Magnetic moments of Ba2Y2Ni4O11 (Cmmm)

The starting structure is that of Ba2Nd2Fe4O11 (Cmmm), with Fe replaced by Ni, and Nd replaced by Y.

Method
VASP relaxed the atoms and the lattice in PBE+U, with PBE PAW potentials (O, Ni_pv, Y_sv, Ba_sv_GW), a 520 eV cutoff, Gaussian smearing of 0.05 eV, U = 6.2 eV on Ni d and 3×3×6 k-points along the computed cell's own vectors. r2SCAN was run once at that geometry, with no U, from the same starting spins. The spins are collinear and spin–orbit coupling is left out, so no moment has an orbital part. An atom's moment is the part within a sphere round it, so the atoms' moments needn't add up to the cell's. In a test, such moments on V to Ni lay typically 0.2 to 0.4 μB from measured ordered moments. In a test, a search of spin orders like the one below ended with antiparallel spins for three in four known antiferromagnets, and with parallel ones for seven in eight ferromagnets.

Computing times, on virtual CPUs of a shared Intel Xeon server
Method | k-points | Work | Runs | Total CPU time
PBE+U (VASP) | 3×3×6 | 1 cell of 19 atoms, relaxed | 10 | 5.4 h
r2SCAN (VASP) | 3×3×6 | 1 cell of 19 atoms, fixed geometry | 1 | 56 min
A total includes any relaxation, mostly from another method's geometry, and further runs for band edges, spin states, other properties or references, whose cells and meshes can differ.

In a metal, r2SCAN tends to overstate moments. The PBE+U formation energy is against the pure elements, each relaxed by the same method but with no U on Ni. It includes the fitted corrections of Wang et al. (2021) that the Materials Project uses: −0.687 eV for each O and −2.541 eV for each Ni. In a test on known compounds, such values lay typically 0.05 eV per atom from measured enthalpies, and over 0.18 in one case of ten. It doesn't show whether the crystal is stable against other compounds.

Results
Net spin moment of the 19-atom cell: PBE+U gives 4.00 μB, r2SCAN gives 4.00 μB
Formation energy: PBE+U gives −2.206 eV/atom
Volume: PBE+U gives 12.15 Å³ per atom

In PBE+U the state given has parallel spins, and no gap or one of under 0.1 eV. Its spins started with sizes of 3 μB on Ni. The crystal was first relaxed from a start with parallel spins, and two other patterns of signs were then tried at that geometry. The first state is the one given. The nearest other had antiparallel spins that cancel, and lay 105 meV per atom of Ni above it. An order that wasn't tried may lie lower. The relaxation kept the symmetry of the atoms and their starting spins. Any distortions of under 0.02 Å were then averaged out.

Structure
The crystal is orthorhombic, Cmmm (No. 65), with a = 7.869 Å, b = 15.312 Å, c = 3.832 Å. These and the sites are of the conventional cell, and the computed one has 19 atoms.

Element | Site | Position | Spin moment in PBE+U (μB) | Spin moment in r2SCAN (μB)
O | 8p | 0.2395, 0.0995, 0 | −0.12 | −0.01
O | 4j | 0, 0.0910, 1/2 | −0.16 | −0.02
O | 4j | 0, 0.3905, 1/2 | −0.15 | −0.05
O | 4i | 0, 0.2495, 0 | −0.11 | −0.01
O | 2b | 0, 1/2, 0 | −0.26 | −0.08
Ni | 4i | 0, 0.1196, 0 | 1.44 | 1.04
Ni | 4i | 0, 0.3759, 0 | 1.43 | 1.05
Y | 4h | 0.2733, 0, 1/2 | 0.02 | 0.00
Ba | 4f | 1/4, 1/4, 1/2 | 0.00 | 0.00